Relaxed structures: Cu2FeSiS4

In Cu2FeSiS4, one Si atom in 4 was replaced by B or Ge. All runs used one cell of 32 atoms, in which the atoms and the lattice relaxed.

B substituting for Si in Cu2FeSiS4 (Pmn21), 1 in 4, spin-polarized, relaxed in r2SCAN:
32
Lattice="0 -6.2989 6.047 0 6.309 6.0575 -7.3073 -0.0051 -6.0523" pbc="T T T"
Cu -5.48 1.117 -3.112
S -5.391 -1.033 -2.265
Cu -5.55 -1.147 0.012
Cu -1.779 -1.016 0.003
Fe -3.589 2.143 0.093
S -5.719 -5.163 0.694
S -1.589 1.141 0.7
S -5.561 1.034 0.787
S -3.63 -2.017 0.925
Cu -1.827 1.122 2.94
Fe 0 -2.221 3.15
Si -3.655 -2.067 3.075
Cu -5.535 1.132 3.073
Si -3.652 4.237 3.08
S -3.663 -4.083 3.798
S -5.422 -1.061 3.777
S -1.916 -1.028 3.787
S -3.645 2.221 3.803
S -1.885 5.243 3.783
S 0 2.024 3.982
S 0 -4.258 4.145
B 0 -4.233 6.101
Cu -1.757 -1.142 6.065
Cu -5.529 -1.011 6.056
Fe -3.719 2.148 6.145
Si 0 2.074 6.132
S 0 -2.401 6.76
S -1.746 1.039 6.839
S 0 4.082 6.867
S -3.678 -2.012 6.977
Fe 0 -2.208 9.047
Cu -1.773 1.137 9.125

B substituting for Si in Cu2FeSiS4 (Pmn21), 1 in 4, spin-polarized, relaxed in PBEsol:
32
Lattice="0 -6.2364 5.982 0 6.2476 5.9936 -7.2016 -0.0056 -5.9878" pbc="T T T"
Cu -5.384 1.12 -3.082
S -5.353 -1.006 -2.247
Cu -5.477 -1.144 0.003
Cu -1.746 -1.019 -0.002
Fe -3.545 2.124 0.098
S -5.615 -5.12 0.679
S -1.586 1.122 0.685
S -5.442 1.005 0.779
S -3.577 -2.018 0.882
Cu -1.818 1.125 2.906
Si -3.602 -2.043 3.045
Cu -5.449 1.132 3.032
Fe 0 -2.194 3.119
Si -3.6 4.199 3.051
S -5.38 -1.034 3.734
S -1.849 -1 3.741
S -1.822 5.208 3.74
S -3.605 -4.056 3.799
S -3.597 2.186 3.805
S 0 2.019 3.906
S 0 -4.198 4.091
B 0 -4.19 6.038
Cu -1.724 -1.139 5.991
Cu -5.456 -1.014 5.986
Si 0 2.049 6.066
Fe -3.657 2.129 6.085
S 0 -2.382 6.719
S -1.759 1.01 6.767
S 0 4.054 6.832
S -3.624 -2.012 6.869
Fe 0 -2.186 8.965
Cu -1.753 1.137 9.02

Ge substituting for Si in Cu2FeSiS4 (Pmn21), 1 in 4, spin-polarized, relaxed in r2SCAN:
32
Lattice="0 -6.3573 6.1165 0 6.3642 6.1237 -7.4103 -0.0035 -6.1201" pbc="T T T"
Cu -5.538 1.093 -3.05
S -5.463 -1.081 -2.281
Cu -5.57 -1.091 0
Cu -1.862 -1.121 0
Fe -3.713 2.189 0.072
S -5.576 -5.335 0.798
S -1.834 1.026 0.802
S -5.654 1.079 0.761
S -3.719 -2.053 0.968
Cu -5.536 1.104 3.038
Fe 0 -2.176 3.102
Si -3.705 -2.098 3.122
Cu -1.872 1.097 3.07
Si -3.705 4.262 3.126
S -3.702 -4.119 3.845
S -5.45 -1.062 3.84
S -1.947 -1.078 3.839
S -3.708 2.242 3.849
S -1.96 5.299 3.844
S 0 2.051 4.01
Cu -5.548 -1.117 6.12
Cu -1.84 -1.087 6.12
Ge 0 -4.264 6.17
Si 0 2.104 6.166
Fe -3.697 2.193 6.192
S 0 -2.155 6.937
S -1.757 1.083 6.881
S 0 4.13 6.88
S -3.691 -2.049 7.088
Cu -1.875 1.108 9.158
Fe 0 -2.159 9.266
S 0 2.054 10.041

Ge substituting for Si in Cu2FeSiS4 (Pmn21), 1 in 4, spin-polarized, relaxed in PBEsol:
32
Lattice="0 -6.2972 6.0531 0 6.3031 6.0592 -7.3006 -0.0029 -6.0562" pbc="T T T"
Cu -5.444 1.095 -3.019
S -5.425 -1.053 -2.259
Cu -5.498 -1.094 -0.005
Cu -1.832 -1.125 -0.004
Fe -3.66 2.163 0.081
S -5.53 1.051 0.747
S -5.436 -5.304 0.791
S -1.864 0.996 0.794
S -3.669 -2.057 0.926
Cu -5.441 1.106 2.998
Cu -1.857 1.098 3.037
Fe 0 -2.151 3.068
Si -3.651 -2.072 3.093
Si -3.65 4.229 3.096
S -1.875 -1.051 3.797
S -5.411 -1.031 3.799
S -1.889 5.269 3.803
S -3.645 -4.088 3.851
S 0 2.055 3.928
S -3.656 2.212 3.854
Ge 0 -4.237 6.104
Cu -5.469 -1.122 6.052
Cu -1.802 -1.091 6.051
Si 0 2.08 6.098
Fe -3.64 2.166 6.137
S -1.77 1.054 6.803
S 0 4.103 6.845
S 0 -2.127 6.915
S -3.632 -2.054 6.982
Cu -1.86 1.109 9.054
Fe 0 -2.133 9.177
S 0 2.064 9.888

Ge substituting for Si in Cu2FeSiS4 (Pmn21), 1 in 4, spin-polarized, relaxed in r2SCAN+rVV10:
32
Lattice="0 -6.3274 6.0973 0 6.3344 6.1046 -7.3801 -0.0035 -6.101" pbc="T T T"
Cu -5.516 1.091 -3.043
S -5.444 -1.072 -2.272
Cu -5.547 -1.089 -0.004
Cu -1.854 -1.119 -0.004
Fe -3.698 2.178 0.073
S -5.55 -5.314 0.797
S -1.83 1.017 0.801
S -5.627 1.069 0.76
S -3.704 -2.041 0.963
Cu -5.511 1.101 3.025
Fe 0 -2.162 3.093
Si -3.69 -2.087 3.113
Cu -1.864 1.094 3.058
Si -3.69 4.244 3.117
S -3.687 -4.104 3.837
S -5.432 -1.052 3.83
S -1.936 -1.068 3.829
S -3.693 2.227 3.84
S -1.948 5.279 3.834
S 0 2.04 3.994
Cu -5.526 -1.115 6.097
Cu -1.833 -1.086 6.097
Si 0 2.093 6.148
Ge 0 -4.245 6.151
Fe -3.683 2.181 6.174
S 0 -2.142 6.92
S -1.753 1.073 6.861
S 0 4.115 6.862
S -3.676 -2.037 7.064
Cu -1.869 1.105 9.126
Fe 0 -2.147 9.238
S 0 2.043 10.007
